Monoclinic CsAgCdO2 from first principles

This crystal was built from CsLiCdO2 (P-1) by replacing Li by Ag.

Method
The geometry is from r2SCAN (500 eV cutoff) under symmetry constraints. Single-point runs followed with the hybrid HSE06. Values from PBEsol follow a separate relaxation.

Computing times, on virtual CPUs of a shared AMD EPYC server
Method | k-points | One run
r2SCAN | 7×7×3 | 98 s on 1 CPU
PBEsol | 7×7×3 | 59 s on 1 CPU
r2SCAN+D3(BJ)-ATM | 7×7×3 | 47 s on 1 CPU
HISS+SOC | 4×4×2 | 4.8 min on 4 CPUs
HSE06 | 4×4×2 | 43 s on 2 CPUs
One run is the wall time to compute the 10-atom cell from scratch, at fixed geometry with those k-points, plus any analysis of its bands, orbitals and charges, which differs between methods. Semilocal runs correct the energies, forces and stresses of HSE06 for a coarse k-mesh, and a single run's time leaves them out.

An atom moved by 1.3 Å as the cell relaxed, so its bonds may not be those that it was built with. The cell's proportions changed by 40% as it relaxed. A machine-learned potential finds that this structure, once disturbed, distorts and gains at least 72 meV per atom. The HSE06 k-mesh is coarse, which can put its gap about 0.05 eV off.

Structure
The crystal is monoclinic (C2/m). Its primitive cell in POSCAR format:
CsAgCdO2
1.0
3.7048 0.0009 -0.0141
1.8508 7.563 0.0586
0.0286 2.3673 7.6638
Ag O Cd Cs
2 4 2 2
Direct
0.0984 0.3031 0.5244
0.9016 0.6969 0.4756
0.1147 0.2706 0.8212
0.8853 0.7294 0.1788
0.3905 0.7189 0.632
0.6095 0.2811 0.368
0.4639 0.5722 0.2407
0.5361 0.4278 0.7593
0.2094 0.0812 0.2036
0.7906 0.9188 0.7964

Properties
Method | Band gap (eV) | Formation energy (eV/atom) | Volume per atom (Å³) | Harmonic-mean electron mass (m_e)
r2SCAN | 0.36 | −0.827 | 21.41 | 0.323
HSE06 | 1.24 | n/a | n/a | 0.396
PBEsol | 0.10 | −0.728 | 20.87 | n/a

In r2SCAN the gap is nearly direct; the valence edge is mainly O p and Ag d. The hybrid HISS+SOC in a DFT program disagrees on the band gap, giving 1.80 eV. The machine-learned potential MACE-MPA-0 disagrees on the volume per atom, giving 22.95 Å³.

Stability
At 0 K, PBEsol finds it unstable, with imaginary vibration at the zone centre (down to 27i cm⁻¹).